Relaxed structures: Cr3MnSi4

Biaxial strain was applied to Cr3MnSi4 in the (0001) plane. Positive strain is tensile. Indices refer to the conventional cell of the ordered crystal (R3). On the cubic axes of the simpler crystal in which Cr and Mn aren't told apart, (0001) is of the type {111}. The atoms and the rest of the lattice relaxed, so that the only stress is the imposed one.

Cr3MnSi4 (R3), spin-polarized, relaxed in LDA (GPAW):
{"group": "R3", "cell": {"a": 6.375, "c": 7.758}, "sites": [["Cr", "9b", 0.0957, 0.6839, 0.0459], ["Mn", "3a", 0, 0, 0.8618], ["Si", "3a", 0, 0, 0.1488], ["Si", "9b", 0.0398, 0.2703, 0.6173]]}

Cr3MnSi4 (R3), -1.6% biaxial strain in the (0001) plane, spin-polarized, relaxed in LDA (GPAW):
{"group": "R3", "cell": {"a": 6.273, "c": 7.846}, "sites": [["Cr", "9b", 0.098, 0.6846, 0.0465], ["Mn", "3a", 0, 0, 0.862], ["Si", "3a", 0, 0, 0.1477], ["Si", "9b", 0.0402, 0.2689, 0.617]]}

Cr3MnSi4 (R3), -0.8% biaxial strain in the (0001) plane, spin-polarized, relaxed in LDA (GPAW):
{"group": "R3", "cell": {"a": 6.324, "c": 7.802}, "sites": [["Cr", "9b", 0.0969, 0.6842, 0.0462], ["Mn", "3a", 0, 0, 0.8619], ["Si", "3a", 0, 0, 0.1482], ["Si", "9b", 0.04, 0.2696, 0.6171]]}

Cr3MnSi4 (R3), +0.8% biaxial strain in the (0001) plane, spin-polarized, relaxed in LDA (GPAW):
{"group": "R3", "cell": {"a": 6.426, "c": 7.715}, "sites": [["Cr", "9b", 0.0945, 0.6835, 0.0456], ["Mn", "3a", 0, 0, 0.8617], ["Si", "3a", 0, 0, 0.1494], ["Si", "9b", 0.0396, 0.271, 0.6174]]}

Cr3MnSi4 (R3), +1.6% biaxial strain in the (0001) plane, spin-polarized, relaxed in LDA (GPAW):
{"group": "R3", "cell": {"a": 6.477, "c": 7.673}, "sites": [["Cr", "9b", 0.0934, 0.6832, 0.0453], ["Mn", "3a", 0, 0, 0.8614], ["Si", "3a", 0, 0, 0.1501], ["Si", "9b", 0.0395, 0.2718, 0.6175]]}

Cr3MnSi4 (R3), +1.6% biaxial strain in the (0001) plane, other dimensions held, spin-polarized, relaxed in LDA (GPAW):
{"group": "R3", "cell": {"a": 6.477, "c": 7.758}, "sites": [["Cr", "9b", 0.0941, 0.6829, 0.0454], ["Mn", "3a", 0, 0, 0.8622], ["Si", "3a", 0, 0, 0.1497], ["Si", "9b", 0.0399, 0.2713, 0.6173]]}
